Relaxed structures: SiC

In SiC, one Si atom in 27 was replaced by Mg or Cd. All runs used one cell of 54 atoms, in which the atoms and the lattice relaxed.

SiC (F-43m), relaxed in r2SCAN+D3(BJ)-ATM:
{"group": "F-43m", "cell": {"a": 4.346}, "sites": [["C", "4d", 0.25, 0.25, 0.75], ["Si", "4a", 0, 0, 0]]}

SiC (F-43m), relaxed in PBE0:
{"group": "F-43m", "cell": {"a": 4.348}, "sites": [["C", "4d", 0.25, 0.25, 0.75], ["Si", "4a", 0, 0, 0]]}

Mg substituting for Si in SiC (F-43m), 1 in 27, spin-polarized, relaxed in r2SCAN:
{"group": "F-43m", "cell": {"a": 13.125}, "sites": [["C", "4d", 0.25, 0.25, 0.75], ["C", "16e", "1/12", "1/12", "5/12"], ["C", "16e", 0.0923, 0.0923, 0.0923], ["C", "24g", 0.0834, 0.25, 0.25], ["C", "48h", 0.0834, 0.0834, 0.75], ["Mg", "4a", 0, 0, 0], ["Si", "16e", 0.1667, 0.1667, 0.3333], ["Si", "16e", 0.1667, 0.1667, 0.6667], ["Si", "24f", 0, 0, 0.3332], ["Si", "48h", 0.0001, 0.1672, 0.8328]]}

Mg substituting for Si in SiC (F-43m), 1 in 27, spin-polarized, relaxed in PBEsol:
{"group": "F-43m", "cell": {"a": 13.126}, "sites": [["C", "4d", 0.25, 0.25, 0.75], ["C", "16e", 0.0833, 0.0833, 0.4167], ["C", "16e", 0.0923, 0.0923, 0.0923], ["C", "24g", 0.0834, 0.25, 0.25], ["C", "48h", 0.0834, 0.0834, 0.7499], ["Mg", "4a", 0, 0, 0], ["Si", "16e", 0.1667, 0.1667, 0.3333], ["Si", "16e", 0.1667, 0.1667, 0.6667], ["Si", "24f", 0, 0, 0.3332], ["Si", "48h", 0.0002, 0.1671, 0.8329]]}

Mg substituting for Si in SiC (F-43m), 1 in 27, spin-polarized, relaxed in r2SCAN+D3(BJ)-ATM:
{"group": "F-43m", "cell": {"a": 13.093}, "sites": [["C", "4d", 0.25, 0.25, 0.75], ["C", "16e", "1/12", "1/12", "5/12"], ["C", "16e", 0.0922, 0.0922, 0.0922], ["C", "24g", 0.0834, 0.25, 0.25], ["C", "48h", 0.0834, 0.0834, 0.75], ["Mg", "4a", 0, 0, 0], ["Si", "16e", 0.1667, 0.1667, 0.3333], ["Si", "16e", 0.1667, 0.1667, 0.6667], ["Si", "24f", 0, 0, 0.3332], ["Si", "48h", 0.0001, 0.1672, 0.8328]]}

Mg substituting for Si in SiC (F-43m), 1 in 27, spin-polarized, relaxed in HSE06:
{"group": "F-43m", "cell": {"a": 13.104}, "sites": [["C", "4d", 0.25, 0.25, 0.75], ["C", "16e", 0.0833, 0.0833, 0.4167], ["C", "16e", 0.0924, 0.0924, 0.0924], ["C", "24g", 0.0835, 0.25, 0.25], ["C", "48h", 0.0834, 0.0834, 0.7499], ["Mg", "4a", 0, 0, 0], ["Si", "16e", 0.1667, 0.1667, 0.3333], ["Si", "16e", 0.1667, 0.1667, 0.6667], ["Si", "24f", 0, 0, 0.3333], ["Si", "48h", 0.0002, 0.1673, 0.8327]]}

Cd substituting for Si in SiC (F-43m), 1 in 27, spin-polarized, relaxed in r2SCAN:
{"group": "F-43m", "cell": {"a": 13.149}, "sites": [["C", "4d", 0.25, 0.25, 0.75], ["C", "16e", 0.0833, 0.0833, 0.4167], ["C", "16e", 0.0947, 0.0947, 0.0947], ["C", "24g", 0.0835, 0.25, 0.25], ["C", "48h", 0.0834, 0.0834, 0.75], ["Cd", "4a", 0, 0, 0], ["Si", "16e", 0.1667, 0.1667, 0.6667], ["Si", "16e", 0.1667, 0.1667, 0.3333], ["Si", "24f", 0, 0, 0.3332], ["Si", "48h", 0, 0.1678, 0.1678]]}

Cd substituting for Si in SiC (F-43m), 1 in 27, spin-polarized, relaxed in PBEsol (doubtful):
{"group": "F-43m", "cell": {"a": 13.143}, "sites": [["C", "4d", 0.25, 0.25, 0.75], ["C", "16e", "1/12", "1/12", "5/12"], ["C", "16e", 0.0942, 0.0942, 0.0942], ["C", "24g", 0.0834, 0.25, 0.25], ["C", "48h", 0.0834, 0.0834, 0.75], ["Cd", "4a", 0, 0, 0], ["Si", "16e", 0.1667, 0.1667, 0.3333], ["Si", "16e", 0.1667, 0.1667, 0.6667], ["Si", "24f", 0, 0, 0.3332], ["Si", "48h", 0.0001, 0.1676, 0.8324]]}

Cd substituting for Si in SiC (F-43m), 1 in 27, spin-polarized, relaxed in r2SCAN+D3(BJ)-ATM:
{"group": "F-43m", "cell": {"a": 13.117}, "sites": [["C", "4d", 0.25, 0.25, 0.75], ["C", "16e", 0.0833, 0.0833, 0.4167], ["C", "16e", 0.0947, 0.0947, 0.0947], ["C", "24g", 0.0835, 0.25, 0.25], ["C", "48h", 0.0834, 0.0834, 0.75], ["Cd", "4a", 0, 0, 0], ["Si", "16e", 0.1667, 0.1667, 0.6667], ["Si", "16e", 0.1667, 0.1667, 0.3333], ["Si", "24f", 0, 0, 0.3332], ["Si", "48h", 0, 0.1678, 0.8322]]}

Cd substituting for Si in SiC (F-43m), 1 in 27, spin-polarized, relaxed in HSE06:
{"group": "F-43m", "cell": {"a": 13.127}, "sites": [["C", "4d", 0.25, 0.25, 0.75], ["C", "16e", 0.0833, 0.0833, 0.4167], ["C", "16e", 0.0948, 0.0948, 0.0948], ["C", "24g", 0.0835, 0.25, 0.25], ["C", "48h", 0.0834, 0.0834, 0.75], ["Cd", "4a", 0, 0, 0], ["Si", "16e", 0.1667, 0.1667, 0.6667], ["Si", "16e", 0.1667, 0.1667, 0.3333], ["Si", "24f", 0, 0, 0.3333], ["Si", "48h", 0.0001, 0.1679, 0.8321]]}
